Relaxed structures: Al3N2P

In Al3N2P, one P atom in 9 was replaced by Ge or Se. All runs used one cell of 54 atoms, in which the atoms and the lattice relaxed.

Al3N2P (I-4m2), relaxed in BEEF-vdW (VASP):
{"group": "I-4m2", "cell": {"a": 3.394, "c": 14.002}, "sites": [["Al", "2a", 0, 0, 0], ["Al", "4e", 0, 0, 0.3586], ["N", "4f", 0, 0.5, 0.5688], ["P", "2c", 0, 0.5, 0.25]]}

Al3N2P (I-4m2), relaxed in HSE06 (our DFT code):
{"group": "I-4m2", "cell": {"a": 3.375, "c": 13.825}, "sites": [["Al", "2a", 0, 0, 0], ["Al", "4e", 0, 0, 0.3596], ["N", "4f", 0, 0.5, 0.5682], ["P", "2c", 0, 0.5, 0.25]]}

Ge substituting for P in Al3N2P (I-4m2), 1 in 9, relaxed in r2SCAN (our DFT code):
{"group": "I-4m2", "cell": {"a": 10.065, "c": 14.1}, "sites": [["Al", "2b", 0, 0, 0.5], ["Al", "4e", 0, 0, 0.1416], ["Al", "8g", 0.1664, 0.1664, 0], ["Al", "8i", 0, 0.3329, 0.4991], ["Al", "8i", 0, 0.333, 0.1419], ["Al", "8i", 0, 0.3332, 0.8643], ["Al", "16j", 0.1666, 0.1673, 0.641], ["Ge", "2d", 0, 0.5, 0.75], ["N", "4f", 0, 0.5, 0.0697], ["N", "8i", 0, 0.1659, 0.4303], ["N", "8i", 0, 0.1663, 0.0694], ["N", "16j", 0.1672, 0.3321, 0.5668], ["P", "8h", 0.1672, 0.3328, 0.25], ["P", "8i", 0, 0.169, 0.7503]]}

Ge substituting for P in Al3N2P (I-4m2), 1 in 9, relaxed in PBEsol (our DFT code):
{"group": "I-4m2", "cell": {"a": 10.046, "c": 14.157}, "sites": [["Al", "2b", 0, 0, 0.5], ["Al", "4e", 0, 0, 0.1414], ["Al", "8g", 0.1662, 0.1662, 0], ["Al", "8i", 0, 0.3325, 0.4983], ["Al", "8i", 0, 0.333, 0.1418], ["Al", "8i", 0, 0.3332, 0.8666], ["Al", "16j", 0.1666, 0.1675, 0.6406], ["Ge", "2d", 0, 0.5, 0.75], ["N", "4f", 0, 0.5, 0.07], ["N", "8i", 0, 0.1654, 0.4298], ["N", "8i", 0, 0.1663, 0.0697], ["N", "16j", 0.1669, 0.3319, 0.5664], ["P", "8h", 0.1674, 0.3326, 0.25], ["P", "8i", 0, 0.171, 0.7506]]}

Ge substituting for P in Al3N2P (I-4m2), 1 in 9, relaxed in BEEF-vdW (VASP):
{"group": "I-4m2", "cell": {"a": 10.121, "c": 14.239}, "sites": [["Al", "2b", 0, 0, 0.5], ["Al", "4e", 0, 0, 0.1421], ["Al", "8g", 0.1664, 0.1664, 0], ["Al", "8i", 0, 0.3326, 0.8645], ["Al", "8i", 0, 0.3328, 0.4989], ["Al", "8i", 0, 0.3331, 0.1426], ["Al", "16j", 0.1667, 0.1673, 0.6416], ["Ge", "2d", 0, 0.5, 0.75], ["N", "4f", 0, 0.5, 0.0701], ["N", "8i", 0, 0.1658, 0.4299], ["N", "8i", 0, 0.1663, 0.0698], ["N", "16j", 0.1672, 0.3319, 0.5671], ["P", "8h", 0.1672, 0.3328, 0.25], ["P", "8i", 0, 0.1692, 0.7504]]}

Ge substituting for P in Al3N2P (I-4m2), 1 in 9, relaxed in HSE06 (our DFT code):
{"group": "I-4m2", "cell": {"a": 10.067, "c": 14.043}, "sites": [["Al", "2b", 0, 0, 0.5], ["Al", "4e", 0, 0, 0.1414], ["Al", "8g", 0.1664, 0.1664, 0], ["Al", "8i", 0, 0.3328, 0.499], ["Al", "8i", 0, 0.333, 0.1415], ["Al", "8i", 0, 0.3331, 0.8651], ["Al", "16j", 0.1666, 0.1674, 0.6407], ["Ge", "2d", 0, 0.5, 0.75], ["N", "4f", 0, 0.5, 0.0694], ["N", "8i", 0, 0.1658, 0.4305], ["N", "8i", 0, 0.1663, 0.0691], ["N", "16j", 0.1672, 0.332, 0.5663], ["P", "8h", 0.1672, 0.3328, 0.25], ["P", "8i", 0, 0.1692, 0.7505]]}

Se substituting for P in Al3N2P (I-4m2), 1 in 9, relaxed in r2SCAN (our DFT code):
{"group": "I-4m2", "cell": {"a": 10.097, "c": 14.024}, "sites": [["Al", "2b", 0, 0, 0.5], ["Al", "4e", 0, 0, 0.1404], ["Al", "8g", 0.1667, 0.1667, 0], ["Al", "8i", 0, 0.3257, 0.8642], ["Al", "8i", 0, 0.333, 0.4989], ["Al", "8i", 0, 0.3336, 0.1415], ["Al", "16j", 0.1661, 0.1669, 0.3585], ["N", "4f", 0, 0.5, 0.0692], ["N", "8i", 0, 0.1663, 0.4304], ["N", "8i", 0, 0.1672, 0.0688], ["N", "16j", 0.1661, 0.3332, 0.5692], ["P", "8h", 0.1666, 0.3334, 0.25], ["P", "8i", 0, 0.1674, 0.7503], ["Se", "2d", 0, 0.5, 0.75]]}

Se substituting for P in Al3N2P (I-4m2), 1 in 9, relaxed in PBEsol (our DFT code):
{"group": "I-4m2", "cell": {"a": 10.117, "c": 13.967}, "sites": [["Al", "2b", 0, 0, 0.5], ["Al", "4e", 0, 0, 0.1394], ["Al", "8g", 0.1669, 0.1669, 0], ["Al", "8i", 0, 0.3258, 0.865], ["Al", "8i", 0, 0.3327, 0.4988], ["Al", "8i", 0, 0.3336, 0.1409], ["Al", "16j", 0.1661, 0.1668, 0.3589], ["N", "4f", 0, 0.5, 0.0688], ["N", "8i", 0, 0.1662, 0.4306], ["N", "8i", 0, 0.1674, 0.0683], ["N", "16j", 0.1659, 0.3329, 0.5689], ["P", "8h", 0.1666, 0.3334, 0.25], ["P", "8i", 0, 0.1673, 0.7506], ["Se", "2d", 0, 0.5, 0.75]]}

Se substituting for P in Al3N2P (I-4m2), 1 in 9, relaxed in BEEF-vdW (VASP):
{"group": "I-4m2", "cell": {"a": 10.162, "c": 14.139}, "sites": [["Al", "2b", 0, 0, 0.5], ["Al", "4e", 0, 0, 0.1409], ["Al", "8g", 0.1666, 0.1666, 0], ["Al", "8i", 0, 0.325, 0.8641], ["Al", "8i", 0, 0.3329, 0.4989], ["Al", "8i", 0, 0.3336, 0.1421], ["Al", "16j", 0.1662, 0.1669, 0.3579], ["N", "4f", 0, 0.5, 0.0695], ["N", "8i", 0, 0.1663, 0.4301], ["N", "8i", 0, 0.1673, 0.0692], ["N", "16j", 0.1661, 0.3331, 0.5694], ["P", "8h", 0.1667, 0.3333, 0.25], ["P", "8i", 0, 0.1674, 0.7503], ["Se", "2d", 0, 0.5, 0.75]]}

Se substituting for P in Al3N2P (I-4m2), 1 in 9, relaxed in HSE06 (our DFT code):
{"group": "I-4m2", "cell": {"a": 10.094, "c": 13.98}, "sites": [["Al", "2b", 0, 0, 0.5], ["Al", "4e", 0, 0, 0.1399], ["Al", "8g", 0.1668, 0.1668, 0], ["Al", "8i", 0, 0.3259, 0.8646], ["Al", "8i", 0, 0.3329, 0.4989], ["Al", "8i", 0, 0.3336, 0.1411], ["Al", "16j", 0.1661, 0.1669, 0.3588], ["N", "4f", 0, 0.5, 0.069], ["N", "8i", 0, 0.1662, 0.4305], ["N", "8i", 0, 0.1673, 0.0686], ["N", "16j", 0.166, 0.3331, 0.5691], ["P", "8h", 0.1666, 0.3334, 0.25], ["P", "8i", 0, 0.1675, 0.7505], ["Se", "2d", 0, 0.5, 0.75]]}
